Relaxed structures: AuAgS4

In AuAgS4, a fraction x of the Ag atoms was replaced by Cu. Every composition used one cell of 12 atoms with 2 of these sites, and the atoms and the lattice relaxed.

AuAgS4 (P2/c), relaxed in PBEsol (GPAW) (doubtful: it relaxed to a cell whose proportions differ from the given one's by over 8%):
{"group": "P2/c", "cell": {"a": 7.992, "b": 4.078, "c": 8.623, "beta": 122.59}, "sites": [["Ag", "2e", 0, 0.0186, 0.75], ["Au", "2b", 0.5, 0.5, 0], ["S", "4g", 0.2128, 0.4311, 0.6972], ["S", "4g", 0.2967, 0.1441, 0.5514]]}

Au2CuAgS8 (P2), relaxed in PBEsol (GPAW):
{"group": "P2", "cell": {"a": 7.792, "b": 4.076, "c": 7.812, "beta": 113.84}, "sites": [["Ag", "1d", 0.5, 0.019, 0.5], ["Au", "2e", 0.2486, 0.4946, 0.7528], ["Cu", "1a", 0, 0.9554, 0], ["S", "2e", 0.0064, 0.1311, 0.2863], ["S", "2e", 0.2344, 0.4272, 0.4421], ["S", "2e", 0.2516, 0.5945, 0.0556], ["S", "2e", 0.4949, 0.8653, 0.1976]]}

Au2CuAgS8 (P2), relaxed in r2SCAN (VASP):
{"group": "P2", "cell": {"a": 7.813, "b": 4.246, "c": 7.885, "beta": 114.19}, "sites": [["Ag", "1d", 0.5, 0.0187, 0.5], ["Au", "2e", 0.2485, 0.495, 0.7535], ["Cu", "1a", 0, 0.9498, 0], ["S", "2e", 0.0057, 0.1468, 0.2858], ["S", "2e", 0.2328, 0.4195, 0.4456], ["S", "2e", 0.2533, 0.6036, 0.0533], ["S", "2e", 0.4964, 0.8509, 0.199]]}

AuCuS4 (P2/c), relaxed in PBEsol (GPAW):
{"group": "P2/c", "cell": {"a": 7.623, "b": 4.082, "c": 8.397, "beta": 123.42}, "sites": [["Au", "2b", 0.5, 0.5, 0], ["Cu", "2e", 0, 0.0471, 0.75], ["S", "4g", 0.192, 0.403, 0.6894], ["S", "4g", 0.2811, 0.1229, 0.5367]]}

AuCuS4 (P2/c), relaxed in r2SCAN (VASP):
{"group": "P2/c", "cell": {"a": 7.629, "b": 4.252, "c": 8.4, "beta": 123.18}, "sites": [["Au", "2b", 0.5, 0.5, 0], ["Cu", "2e", 0, 0.0495, 0.75], ["S", "4g", 0.1955, 0.3912, 0.6916], ["S", "4g", 0.2804, 0.1359, 0.5347]]}
